Monoclinic Ta6B4AlSi from first principles

This crystal was modelled from Ta3C2Si (P-3m1; itself made from TaC by substitution) by replacing C by B, then replacing 50% of the Si by Al in an ordered pattern.

The geometry is from LDA (VASP, 520 eV cutoff) under symmetry constraints. Values from the machine-learned potential PET-MAD-S 1.6 follow a separate relaxation.

Computing times, on virtual CPUs of a shared server
Method | k-points | One run
LDA (VASP) | 9×9×9 | 4 min on 12 CPUs
PET-MAD-S 1.6 | n/a | under 1 s on 1 CPU
One run is the wall time to compute the 12-atom cell from scratch, at fixed geometry with those k-points, plus any analysis of its bands, orbitals and charges, which differs between methods.

A machine-learned potential finds that this structure, once disturbed, distorts and gains at least 8 meV per atom. The density of states is a broadened average over interpolated bands, and can be 20% or more from the value at the Fermi level itself.

data_Ta6B4AlSi
_symmetry_space_group_name_H-M 'C2/m'
_symmetry_Int_Tables_number 12
_cell_length_a 19.141
_cell_length_b 3.199
_cell_length_c 5.528
_cell_angle_alpha 90
_cell_angle_beta 106.61
_cell_angle_gamma 90
loop_
_atom_site_label
_atom_site_fract_x
_atom_site_fract_y
_atom_site_fract_z
B1 0.3224 0 0.6559
B2 0.8233 0 0.1552
Al1 0 0.5 0.5
Si1 0 0 0
Ta1 0.3891 0 0.0514
Ta2 0.1127 0 0.4448
Ta3 0.2504 0 0.2492

Method | Formation energy (eV/atom) | Volume per atom (Å³) | Bulk modulus (GPa) | Density of states within 0.4 eV of E_F (states/eV per atom)
LDA | −0.458 | 13.51 | n/a | 0.37
PET-MAD-S 1.6 | −0.552 | 13.76 | 188 | n/a

It has no band gap in LDA, and the states at the Fermi level are mainly Ta d.

At 0 K, PET-MAD-S 1.6 finds it unstable, with imaginary vibration at the zone centre (down to 39i cm⁻¹).